Relaxed structures: RbKCdO2

In RbKCdO2, every Cd atom was replaced by Mg, Ca or Zn. Each began in the structure of RbKCdO2, and the atoms and the lattice relaxed within its symmetry.

RbKCdO2 (I4mm), relaxed in LDA (SIESTA):
{"group": "I4mm", "cell": {"a": 3.857, "c": 14.12}, "sites": [["Cd", "2a", 0, 0, 0.3294], ["K", "2a", 0, 0, 0.6584], ["O", "2a", 0, 0, 0.1913], ["O", "2a", 0, 0, 0.4673], ["Rb", "2a", 0, 0, 0.0026]]}

RbKMgO2 (I4mm), relaxed in PBEsol (our DFT code):
{"group": "I4mm", "cell": {"a": 3.948, "c": 14.093}, "sites": [["K", "2a", 0, 0, 0.6566], ["Mg", "2a", 0, 0, 0.3296], ["O", "2a", 0, 0, 0.1996], ["O", "2a", 0, 0, 0.4593], ["Rb", "2a", 0, 0, 0.0039]]}

RbKMgO2 (I4mm), relaxed in LDA (SIESTA):
{"group": "I4mm", "cell": {"a": 3.831, "c": 14.055}, "sites": [["K", "2a", 0, 0, 0.6557], ["Mg", "2a", 0, 0, 0.3293], ["O", "2a", 0, 0, 0.1989], ["O", "2a", 0, 0, 0.4593], ["Rb", "2a", 0, 0, 0.0058]]}

RbKCaO2 (I4mm), unstable to distortion according to a learned potential, relaxed in PBEsol (our DFT code):
{"group": "I4mm", "cell": {"a": 3.995, "c": 15.256}, "sites": [["Ca", "2a", 0, 0, 0.3299], ["K", "2a", 0, 0, 0.6478], ["O", "2a", 0, 0, 0.1932], ["O", "2a", 0, 0, 0.4662], ["Rb", "2a", 0, 0, 0.0118]]}

RbKCaO2 (I4mm), unstable to distortion according to a learned potential, relaxed in LDA (SIESTA):
{"group": "I4mm", "cell": {"a": 3.864, "c": 15.132}, "sites": [["Ca", "2a", 0, 0, 0.3295], ["K", "2a", 0, 0, 0.6485], ["O", "2a", 0, 0, 0.1925], ["O", "2a", 0, 0, 0.4662], ["Rb", "2a", 0, 0, 0.0123]]}

RbKZnO2 (I4mm), relaxed in LDA (SIESTA):
{"group": "I4mm", "cell": {"a": 3.872, "c": 13.256}, "sites": [["K", "2a", 0, 0, 0.6635], ["O", "2a", 0, 0, 0.198], ["O", "2a", 0, 0, 0.4611], ["Rb", "2a", 0, 0, 0.9968], ["Zn", "2a", 0, 0, 0.3296]]}

RbKMgO2 (I4mm), held on the lattice of RbKCdO2, relaxed in r2SCAN (our DFT code):
{"group": "I4mm", "cell": {"a": 3.998, "c": 14.303}, "sites": [["K", "2a", 0, 0, 0.656], ["Mg", "2a", 0, 0, 0.3295], ["O", "2a", 0, 0, 0.2016], ["O", "2a", 0, 0, 0.4571], ["Rb", "2a", 0, 0, 0.0048]]}

RbKMgO2 (I4mm), held on the lattice of RbKCdO2, relaxed in PBEsol (our DFT code):
{"group": "I4mm", "cell": {"a": 3.985, "c": 14.161}, "sites": [["K", "2a", 0, 0, 0.6568], ["Mg", "2a", 0, 0, 0.3296], ["O", "2a", 0, 0, 0.2], ["O", "2a", 0, 0, 0.459], ["Rb", "2a", 0, 0, 0.0036]]}

RbKMgO2 (I4mm), held on the lattice of RbKCdO2, relaxed in LDA (SIESTA):
{"group": "I4mm", "cell": {"a": 3.857, "c": 14.117}, "sites": [["K", "2a", 0, 0, 0.6558], ["Mg", "2a", 0, 0, 0.3293], ["O", "2a", 0, 0, 0.1992], ["O", "2a", 0, 0, 0.459], ["Rb", "2a", 0, 0, 0.0057]]}
